Relaxed structures: NbIr2Co

The crystal structure of NbIr2Co was changed from Cmcm to Ama2, Amm2 or P4/mmm. The composition was held, and the atoms and the lattice relaxed within each structure's symmetry.

NbIr2Co (Amm2), relaxed in PBEsol (VASP):
{"group": "Amm2", "cell": {"a": 4.327, "b": 5.44, "c": 9.36}, "sites": [["Co", "4d", 0, 0.2422, 0.2499], ["Ir", "2a", 0, 0, 0.4974], ["Ir", "2b", 0.5, 0, 0.1702], ["Ir", "4e", 0.5, 0.2459, 0.4105], ["Nb", "2a", 0, 0, 0.9996], ["Nb", "2b", 0.5, 0, 0.669]]}

NbIr2Co (P4/mmm), relaxed in r2SCAN (VASP):
{"group": "P4/mmm", "cell": {"a": 3.847, "c": 3.766}, "sites": [["Co", "1c", 0.5, 0.5, 0], ["Ir", "2e", 0, 0.5, 0.5], ["Nb", "1a", 0, 0, 0]]}
